Magnetic moments of HgCo3OF6 (Cmc21)

The starting structure is that of Hg4OF6 (P63mc), with the Hg on one of its sites replaced by Co.

VASP relaxed the atoms and the lattice in PBE+U, with PBE PAW potentials (O, F, Co, Hg), a 520 eV cutoff, Gaussian smearing of 0.05 eV, U = 3.32 eV on Co d and 4×4×4 k-points along the computed cell's own vectors. r2SCAN was run once at that geometry, with no U, from the same starting spins. The spins are collinear and spin–orbit coupling is left out, so no moment has an orbital part. An atom's moment is the part within a sphere round it, so the atoms' moments needn't add up to the cell's. In a test, such moments on V to Ni lay typically 0.2 to 0.4 μB from measured ordered moments. In a test, a search of spin orders like the one below ended with antiparallel spins for three in four known antiferromagnets, and with parallel ones for seven in eight ferromagnets.

Computing times, on virtual CPUs of a shared server
Method | k-points | Work | Runs | Total CPU time
PBE+U (VASP) | 4×4×4 | 1 cell of 22 atoms, relaxed | 11 | 23 h
r2SCAN (VASP) | 4×4×4 | 1 cell of 22 atoms, fixed geometry | 1 | 3.5 h
A total includes any relaxation, mostly from another method's geometry, and further runs for band edges, spin states, other properties or references, whose cells and meshes can differ.

A machine-learned potential finds that the relaxed structure, once disturbed, distorts and gains about 24 meV per atom or more. The relaxed crystal lies within 0.1 Å of the higher symmetry P63mc. In a test of crystals so near a higher symmetry, about one in twenty had stopped over 1 meV per atom short of its minimum. The PBE+U formation energy is against the pure elements, each relaxed by the same method but with no U on Co. It includes the fitted corrections of Wang et al. (2021) that the Materials Project uses: −0.687 eV for each O, −0.462 eV for each F and −1.638 eV for each Co. In a test on known compounds, such values lay typically 0.05 eV per atom from measured enthalpies, and over 0.18 in one case of ten. It doesn't show whether the crystal is stable against other compounds.

Property | Method and value
Net spin moment of the 22-atom cell | PBE+U gives 0.00 μB, r2SCAN gives 0.00 μB
Formation energy | PBE+U gives −1.883 eV/atom
Volume | PBE+U gives 12.39 Å³ per atom

In PBE+U the state given has antiparallel spins that cancel, and a gap at the computed k-points. Its spins started with sizes of 4 μB on Co. The crystal was first relaxed from a start with parallel spins, and two other patterns of signs were then tried at that geometry. The lower lay 11 meV per atom of Co below the first state, so it was relaxed in its turn and is the one given. The first had parallel spins, with a net moment of 18.00 μB for this cell. An order that wasn't tried may lie lower. The relaxation kept the symmetry of the atoms and their starting spins. Any distortions of under 0.02 Å were then averaged out. The crystal started in the space group P63mc and ended in Cmc21. That change may belong to this one state at 0 K, and need not be seen in a sample.

The crystal is orthorhombic (Cmc21). Its 22-atom cell in extended XYZ format, in Å:
22
Lattice="7.1385 0.0081 0 -3.5623 6.1861 0 0 0 6.1693" pbc="T T T"
O 0.003 4.128 3.673
O 3.573 2.067 0.589
F 1.355 3.347 1.55
F 2.222 2.847 4.635
F 3.578 0.504 4.625
F -1.353 3.351 1.541
F 5.777 0.794 2.7
F 2.22 5.404 5.809
F 4.929 2.844 4.625
F -0.002 5.691 1.541
F -2.201 5.4 5.785
F 1.357 0.79 2.725
F 3.57 4.624 2.725
F 0.006 1.57 5.809
Co 5.143 1.16 5.888
Co 1.567 5.038 2.795
Co -0.004 2.318 2.795
Co 3.58 3.876 5.88
Co 2.01 1.156 5.88
Co -1.566 5.034 2.803
Hg 3.568 2.07 2.734
Hg 0.009 4.125 5.819

Spin moments in μB, in the same order of atoms:
PBE+U: 0.04 −0.04 0.06 −0.06 0.00 0.00 0.05 0.00 0.00 0.00 −0.05 0.00 0.00 0.00 2.76 2.77 2.77 −2.77 −2.77 −2.76 0.00 0.00
r2SCAN: 0.06 −0.06 0.07 −0.07 0.00 0.00 0.06 0.00 0.00 0.00 −0.06 0.00 0.00 0.00 2.72 2.73 2.73 −2.73 −2.73 −2.72 0.00 0.00